Relaxed structures: CrAl

Biaxial strain was applied to CrAl in the (110) plane. Positive strain is tensile. The atoms and the rest of the lattice relaxed, so that the only stress is the imposed one.

CrAl (Fd-3m), spin-polarized, relaxed in PBEsol (VASP):
{"group": "Fd-3m", "origin": 2, "cell": {"a": 5.874}, "sites": [["Al", "8a", 0.125, 0.125, 0.125], ["Cr", "8b", 0.125, 0.125, 0.625]]}

CrAl (Fd-3m), spin-polarized, relaxed in LDA (our DFT code):
{"group": "Fd-3m", "origin": 2, "cell": {"a": 5.786}, "sites": [["Al", "8b", 0.125, 0.125, 0.625], ["Cr", "8a", 0.125, 0.125, 0.125]]}

CrAl (Fd-3m), spin-polarized, relaxed in rMS-RPBEl (VASP):
{"group": "Fd-3m", "origin": 2, "cell": {"a": 6.042}, "sites": [["Al", "8b", 0.125, 0.125, 0.625], ["Cr", "8a", 0.125, 0.125, 0.125]]}

CrAl (Fd-3m), -1.5% biaxial strain in the (110) plane, spin-polarized, relaxed in PBEsol (VASP):
{"group": "Imma", "cell": {"a": 4.091, "b": 4.196, "c": 5.785}, "sites": [["Al", "4e", 0, 0.25, 0.8766], ["Cr", "4e", 0, 0.25, 0.3711]]}

CrAl (Fd-3m), -1.5% biaxial strain in the (110) plane, spin-polarized, relaxed in LDA (our DFT code):
{"group": "Imma", "cell": {"a": 4.03, "b": 4.155, "c": 5.7}, "sites": [["Al", "4e", 0, 0.25, 0.8773], ["Cr", "4e", 0, 0.25, 0.3688]]}

CrAl (Fd-3m), +1.5% biaxial strain in the (110) plane, spin-polarized, relaxed in PBEsol (VASP):
{"group": "Imma", "cell": {"a": 4.109, "b": 4.215, "c": 5.962}, "sites": [["Al", "4e", 0, 0.25, 0.8769], ["Cr", "4e", 0, 0.25, 0.3707]]}

CrAl (Fd-3m), +1.5% biaxial strain in the (110) plane, spin-polarized, relaxed in LDA (our DFT code):
{"group": "Imma", "cell": {"a": 4.024, "b": 4.153, "c": 5.873}, "sites": [["Al", "4e", 0, 0.25, 0.8777], ["Cr", "4e", 0, 0.25, 0.3683]]}

CrAl (Fd-3m), +1.5% biaxial strain in the (110) plane, spin-polarized, relaxed in r2SCAN (our DFT code):
{"group": "Imma", "cell": {"a": 4.253, "b": 4.337, "c": 6.134}, "sites": [["Al", "4e", 0, 0.25, 0.8756], ["Cr", "4e", 0, 0.25, 0.3734]]}

CrAl (Fd-3m), +1.5% biaxial strain in the (110) plane, spin-polarized, relaxed in rMS-RPBEl (VASP):
{"group": "Imma", "cell": {"a": 4.25, "b": 4.337, "c": 6.133}, "sites": [["Al", "4e", 0, 0.25, 0.8759], ["Cr", "4e", 0, 0.25, 0.3728]]}

CrAl (Fd-3m), +3% biaxial strain in the (110) plane, spin-polarized, relaxed in PBEsol (VASP):
{"group": "Imma", "cell": {"a": 4.064, "b": 4.278, "c": 6.05}, "sites": [["Al", "4e", 0, 0.25, 0.8789], ["Cr", "4e", 0, 0.25, 0.3661]]}

CrAl (Fd-3m), +3% biaxial strain in the (110) plane, spin-polarized, relaxed in LDA (our DFT code):
{"group": "Imma", "cell": {"a": 3.945, "b": 4.214, "c": 5.96}, "sites": [["Al", "4e", 0, 0.25, 0.8811], ["Cr", "4e", 0, 0.25, 0.3599]]}

CrAl (Fd-3m), +3% biaxial strain in the (110) plane, spin-polarized, relaxed in r2SCAN (our DFT code):
{"group": "Imma", "cell": {"a": 4.234, "b": 4.402, "c": 6.225}, "sites": [["Al", "4e", 0, 0.25, 0.8762], ["Cr", "4e", 0, 0.25, 0.3718]]}

CrAl (Fd-3m), +3% biaxial strain in the (110) plane, spin-polarized, relaxed in rMS-RPBEl (VASP):
{"group": "Imma", "cell": {"a": 4.229, "b": 4.401, "c": 6.224}, "sites": [["Al", "4e", 0, 0.25, 0.8767], ["Cr", "4e", 0, 0.25, 0.3707]]}

CrAl (Fd-3m), +3% biaxial strain in the (110) plane, other dimensions held, spin-polarized, relaxed in PBEsol (VASP):
{"group": "Imma", "cell": {"a": 4.153, "b": 4.278, "c": 6.05}, "sites": [["Al", "4e", 0, 0.25, 0.8773], ["Cr", "4e", 0, 0.25, 0.3697]]}

CrAl (Fd-3m), +3% biaxial strain in the (110) plane, other dimensions held, spin-polarized, relaxed in LDA (our DFT code):
{"group": "Imma", "cell": {"a": 4.092, "b": 4.214, "c": 5.96}, "sites": [["Al", "4e", 0, 0.25, 0.8778], ["Cr", "4e", 0, 0.25, 0.3683]]}

CrAl (Fd-3m), +3% biaxial strain in the (110) plane, other dimensions held, spin-polarized, relaxed in r2SCAN (our DFT code):
{"group": "Imma", "cell": {"a": 4.273, "b": 4.402, "c": 6.225}, "sites": [["Al", "4e", 0, 0.25, 0.8759], ["Cr", "4e", 0, 0.25, 0.3726]]}

CrAl (Fd-3m), +3% biaxial strain in the (110) plane, other dimensions held, spin-polarized, relaxed in rMS-RPBEl (VASP):
{"group": "Imma", "cell": {"a": 4.273, "b": 4.401, "c": 6.224}, "sites": [["Al", "4e", 0, 0.25, 0.8762], ["Cr", "4e", 0, 0.25, 0.3718]]}
